Crystal record: Ni3Cu6Sn2Bi (P3m1)

The starting structure is that of Cu3Sn (Fm-3m), with 1/3 of the Sn replaced by Bi and 1/3 of the Cu replaced by Ni in one ordered arrangement.

We optimised the atoms and lattice with plane-wave r2SCAN in our DFT code, keeping the symmetry. For comparison we relaxed it with the hybrid HSE06 (our DFT code), PBEsol (our DFT code) and the machine-learned potential SevenNet-l3i5.

Computing times, on virtual CPUs of a shared AMD EPYC server
Method | k-points | One run
r2SCAN (our DFT code) | 9×9×3 | 1.8 min on 1 CPU
r2SCAN (VASP) | 9×9×3 | not given
PBEsol (our DFT code) | 9×9×3 | 72 s on 1 CPU
r2SCAN (our DFT code, second run) | 9×9×3 | 66 s on 1 CPU
HLE17 (VASP) | 9×9×3 | not given
HSE03 (our DFT code) | 9×9×3 | 70 s on 12 CPUs
HSE06 (our DFT code) | 9×9×3 | 70 s on 12 CPUs
SevenNet-l3i5 | n/a | under 1 s on 1 CPU
One run is the wall time to compute the 12-atom cell from scratch, at fixed geometry with those k-points, plus any analysis of its bands, orbitals and charges, which differs between methods.

A machine-learned potential finds that this structure, once disturbed, distorts and gains at least 60 meV per atom. The properties listed below are for a state with no moment on Ni. HSE06 tends to make a metal's bands too wide and its moments too large, so a GGA is often nearer to measurement. The density of states is a broadened average over interpolated bands, and can be 20% or more from the value at the Fermi level itself.

Trigonal, P3m1 (No. 156), with a = 4.235 Å, c = 10.899 Å
Ni 1a (0, 0, 0.5035), 1c (2/3, 1/3, 0.1118), 1b (1/3, 2/3, 0.4119)
Cu 1a (0, 0, 0.7478), 1a (0, 0, 0.2614), 1c (2/3, 1/3, 0.8183), 1c (2/3, 1/3, 0.5814), 1b (1/3, 2/3, 0.1817), 1b (1/3, 2/3, 0.8828)
Sn 1c (2/3, 1/3, 0.3464), 1b (1/3, 2/3, 0.6454)
Bi 1a (0, 0, 0.0076)

At 0 K, SevenNet-l3i5 finds it unstable against strain. In r2SCAN it is unstable against its elements.

Method | Formation energy (eV/atom) | Volume per atom (Å³) | Density of states within 0.4 eV of E_F (states/eV per atom)
r2SCAN | 0.116 | 14.11 | 0.39
HSE06 | 0.005 | 14.21 | 0.26
PBEsol | 0.059 | 13.88 | 0.40
SevenNet-l3i5 | 0.057 | 14.80 | n/a

It has no band gap in r2SCAN. It has none in HSE03 or HSE06 either.